Relaxed structures: Re3N

In strained Re3N, one Re atom in 24 (12-fold site) was replaced by Nb, Sn or W. All runs used one cell of 32 atoms, in which the atoms and the lattice normal to the strained plane relaxed.

Re3N (Amm2), under +3% of biaxial strain in the (11-20) plane, relaxed in PBEsol (VASP):
{"group": "Amm2", "cell": {"a": 7.321, "b": 2.75, "c": 5.008}, "sites": [["N", "2b", 0.5, 0, 0.0008], ["Re", "2a", 0, 0, 0.0012], ["Re", "4c", 0.3019, 0, 0.3323]]}

Nb substituting for Re (12-fold site) in Re3N (Amm2), under +3% of biaxial strain in the (11-20) plane, 1 in 24, relaxed in PBEsol (VASP):
{"group": "Fmm2", "cell": {"a": 11.04, "b": 14.642, "c": 10.016}, "sites": [["N", "8b", 0.25, 0.25, 0.0007], ["N", "8c", 0, 0.2474, 0.0005], ["N", "16e", 0.1251, 0.2486, 0.7499], ["Nb", "4a", 0, 0, 0.0017], ["Re", "4a", 0, 0, 0.4994], ["Re", "8c", 0, 0.1495, 0.6655], ["Re", "8c", 0, 0.1535, 0.1679], ["Re", "8d", 0.1254, 0, 0.746], ["Re", "8d", 0.127, 0, 0.2553], ["Re", "8d", 0.2465, 0, 0.5013], ["Re", "16e", 0.1249, 0.1506, 0.4167], ["Re", "16e", 0.1261, 0.153, 0.9152], ["Re", "16e", 0.2495, 0.1507, 0.166]]}

Sn substituting for Re (12-fold site) in Re3N (Amm2), under +3% of biaxial strain in the (11-20) plane, 1 in 24, relaxed in PBEsol (VASP):
{"group": "Fmm2", "cell": {"a": 11.047, "b": 14.642, "c": 10.016}, "sites": [["N", "8b", 0.25, 0.25, 0.4988], ["N", "8c", 0, 0.2491, 0.0014], ["N", "16e", 0.1251, 0.2478, 0.7502], ["Re", "4a", 0, 0, 0.4993], ["Re", "8c", 0, 0.1479, 0.6656], ["Re", "8c", 0, 0.1564, 0.1694], ["Re", "8d", 0.127, 0, 0.7417], ["Re", "8d", 0.1281, 0, 0.258], ["Re", "8d", 0.2449, 0, 0.5021], ["Re", "16e", 0.1252, 0.1489, 0.4171], ["Re", "16e", 0.1266, 0.1557, 0.9145], ["Re", "16e", 0.2492, 0.1506, 0.166], ["Sn", "4a", 0, 0, 0.0018]]}

W substituting for Re (12-fold site) in Re3N (Amm2), under +3% of biaxial strain in the (11-20) plane, 1 in 24, relaxed in PBEsol (VASP):
{"group": "Fmm2", "cell": {"a": 11.02, "b": 14.642, "c": 10.016}, "sites": [["N", "8b", 0.25, 0.25, 0.0005], ["N", "8c", 0, 0.2483, 0.0005], ["N", "16e", 0.125, 0.2494, 0.7503], ["Re", "4a", 0, 0, 0.5], ["Re", "8c", 0, 0.1506, 0.6657], ["Re", "8c", 0, 0.1518, 0.1669], ["Re", "8d", 0.125, 0, 0.7484], ["Re", "8d", 0.126, 0, 0.2525], ["Re", "8d", 0.2485, 0, 0.5011], ["Re", "16e", 0.1249, 0.1509, 0.4163], ["Re", "16e", 0.1255, 0.1516, 0.9157], ["Re", "16e", 0.2499, 0.1509, 0.1662], ["W", "4a", 0, 0, 0.0011]]}
